Relaxed structures: CaIrP

Films of CaIrP with (001) faces were cut to different thicknesses. Each has the bulk's composition, and bare surfaces. Indices refer to the conventional cell of the ordered crystal (P213). The in-plane lattice was held at the bulk's, and all atoms relaxed.

The (001) surface of CaIrP (P213), 6.1 Å film, relaxed in r2SCAN:
12
Lattice="6.1826 0 0 0 6.1826 0 0 0 18.1797" pbc="T T F"
P 2.191 4.84 6.498
Ca 0.443 2.604 6.876
Ir 3.717 3.575 7.504
Ca 3.812 0.614 8.147
Ir 0.82 5.631 8.129
P 5.316 4.375 8.762
P 0.866 1.284 9.418
Ca 2.37 3.705 10.033
Ir 5.363 2.54 10.051
Ir 2.465 0.484 10.676
Ca 5.739 5.695 11.303
P 3.991 1.749 11.682

The (001) surface of CaIrP (P213), 6.1 Å film, relaxed in PBEsol:
12
Lattice="6.1497 0 0 0 6.1497 0 0 0 18.1797" pbc="T T F"
P 2.212 4.785 6.518
Ca 0.407 2.633 6.903
Ir 3.708 3.524 7.569
Ca 3.817 0.597 8.121
Ir 0.866 5.59 8.156
P 5.292 4.394 8.802
P 0.858 1.32 9.378
Ir 5.284 2.515 10.024
Ca 2.332 3.672 10.058
Ir 2.442 0.449 10.611
Ca 5.743 5.708 11.277
P 3.938 1.71 11.662

The (001) surface of CaIrP (P213), 9.2 Å film, relaxed in r2SCAN:
18
Lattice="6.1826 0 0 0 6.1826 0 0 0 21.2547" pbc="T T F"
P 1.967 5.152 6.492
Ca 0.693 2.508 6.901
Ir 3.534 3.768 7.2
Ir 0.484 5.778 8.024
Ca 3.738 0.742 8.187
P 5.186 4.194 8.596
P 1.135 1.047 9.604
Ca 2.427 3.793 9.92
Ir 5.698 2.548 10.031
Ir 2.606 0.543 11.224
Ca 5.518 5.481 11.334
P 4.227 2.044 11.651
P 2.095 5.08 12.659
Ca 0.647 2.35 13.067
Ir 3.575 3.496 13.231
Ir 0.442 5.505 14.055
Ca 3.784 0.584 14.354
P 5.058 4.122 14.763

The (001) surface of CaIrP (P213), 9.2 Å film, relaxed in PBEsol:
18
Lattice="6.1497 0 0 0 6.1497 0 0 0 21.2547" pbc="T T F"
P 1.967 5.107 6.51
Ca 0.665 2.504 6.942
Ir 3.506 3.716 7.238
Ir 0.495 5.77 8.032
Ca 3.71 0.727 8.215
P 5.154 4.211 8.612
P 1.15 1.063 9.609
Ca 2.424 3.765 9.936
Ir 5.659 2.538 10.011
Ir 2.584 0.537 11.244
Ca 5.499 5.459 11.319
P 4.225 2.012 11.645
P 2.079 5.014 12.643
Ca 0.635 2.347 13.04
Ir 3.57 3.454 13.223
Ir 0.431 5.509 14.017
Ca 3.74 0.571 14.312
P 5.042 4.117 14.745

The (001) surface of CaIrP (P213), 12.3 Å film, relaxed in r2SCAN:
24
Lattice="6.1826 0 0 0 6.1826 0 0 0 24.3296" pbc="T T F"
P 1.96 5.077 6.477
Ca 0.655 2.473 6.9
Ir 3.543 3.715 7.198
Ir 0.479 5.728 7.999
Ca 3.727 0.689 8.153
P 5.176 4.163 8.611
P 1.081 1.013 9.591
Ca 2.401 3.757 9.911
Ir 5.664 2.522 10.068
Ir 2.591 0.479 11.158
Ca 5.51 5.467 11.321
P 4.155 2.011 11.663
P 2.028 5.102 12.667
Ca 0.673 2.376 13.008
Ir 3.592 3.57 13.172
Ir 0.518 5.613 14.262
Ca 3.782 0.666 14.419
P 5.101 4.104 14.739
P 1.006 1.072 15.718
Ca 2.456 3.781 16.177
Ir 5.704 2.636 16.33
Ir 2.639 0.624 17.132
Ca 5.527 5.565 17.43
P 4.223 1.986 17.853

The (001) surface of CaIrP (P213), 12.3 Å film, relaxed in PBEsol:
24
Lattice="6.1497 0 0 0 6.1497 0 0 0 24.3296" pbc="T T F"
P 1.968 5.031 6.5
Ca 0.633 2.468 6.95
Ir 3.523 3.659 7.244
Ir 0.493 5.712 8.011
Ca 3.703 0.672 8.185
P 5.149 4.174 8.64
P 1.092 1.028 9.596
Ca 2.398 3.732 9.934
Ir 5.633 2.516 10.071
Ir 2.578 0.471 11.166
Ca 5.491 5.448 11.321
P 4.147 1.987 11.67
P 2.003 5.062 12.659
Ca 0.659 2.373 13.009
Ir 3.572 3.546 13.163
Ir 0.517 5.591 14.259
Ca 3.752 0.657 14.395
P 5.058 4.103 14.734
P 1.001 1.099 15.69
Ca 2.447 3.747 16.145
Ir 5.657 2.637 16.319
Ir 2.627 0.584 17.085
Ca 5.517 5.543 17.38
P 4.182 1.956 17.829
